Crystal record: YCu2Ga3 (P6/mmm)

This crystal was derived from YRh2Ga3 (P6/mmm) by replacing Rh by Cu.

The geometry is from r2SCAN (our DFT code, 500 eV cutoff) under symmetry constraints. Values from PBEsol (our DFT code) follow a separate relaxation.

Computing times, on virtual CPUs of a shared AMD EPYC server
Method | k-points | One run
r2SCAN (our DFT code) | 9×9×10 | 45 s on 1 CPU
PBEsol (our DFT code) | 9×9×10 | 22 s on 1 CPU
MS0 (VASP) | 9×9×10 | not given
MS2 (GPAW) | 9×9×10 | not given
HSE06 (our DFT code) | 7×7×8 | 36 s on 6 CPUs
HSEsol (our DFT code) | 7×7×8 | 27 s on 6 CPUs
One run is the wall time to compute the 6-atom cell from scratch, at fixed geometry with those k-points, plus any analysis of its bands, orbitals and charges, which differs between methods.

The plasma energy is the unscreened one, from the bands' slopes on the Fermi surface, which was sampled on a fine grid of its own, and not on the k-mesh. It is not the plasmon's energy, which is shifted by transitions between bands. Among metals that have been measured, Drude fits to optical data mostly come within 10% of such values for simple and noble metals. They are up to about 40% lower for transition metals and their compounds, and lower still for strongly correlated ones. The mean over directions is a root mean square. The resistivity is only the part that phonons cause in a perfect, ordered crystal, by the Boltzmann equation with harmonic phonons and no thermal expansion. In tests, half of 74 compounds measured 1.1 to 2 times r2SCAN's value, or 1.2 to 2.1 times PBEsol's, in part from their defects. A quarter measured more, carbides often several times as much, and a few about a third less than was computed. The mean over directions is the inverse of the mean conductivity, and is near a polycrystal's value.

The crystal is hexagonal (P6/mmm). Its primitive cell in extended XYZ format, in Å:
6
Lattice="5.2604 0 0 -2.6302 4.5557 0 0 0 4.0415" pbc="T T T"
Ga 2.63 0 2.021
Ga 1.315 2.278 2.021
Ga -1.315 2.278 2.021
Y 0 0 0
Cu 0 3.037 0
Cu 2.63 1.519 0

Formation energy (eV/atom): r2SCAN gives −0.434, PBEsol gives −0.427
Volume per atom (Å³): r2SCAN gives 16.14, PBEsol gives 15.88
Resistivity from phonons at 300 K (mean over directions), in μΩ cm: r2SCAN gives 16.5, PBEsol gives 17.8
Drude plasma energy (mean over directions), in eV: r2SCAN gives 5.16, PBEsol gives 5.04

It has no band gap in r2SCAN. It has none in HSE06 or HSEsol either.

At 0 K, r2SCAN finds no imaginary vibration in a supercell of 72 atoms.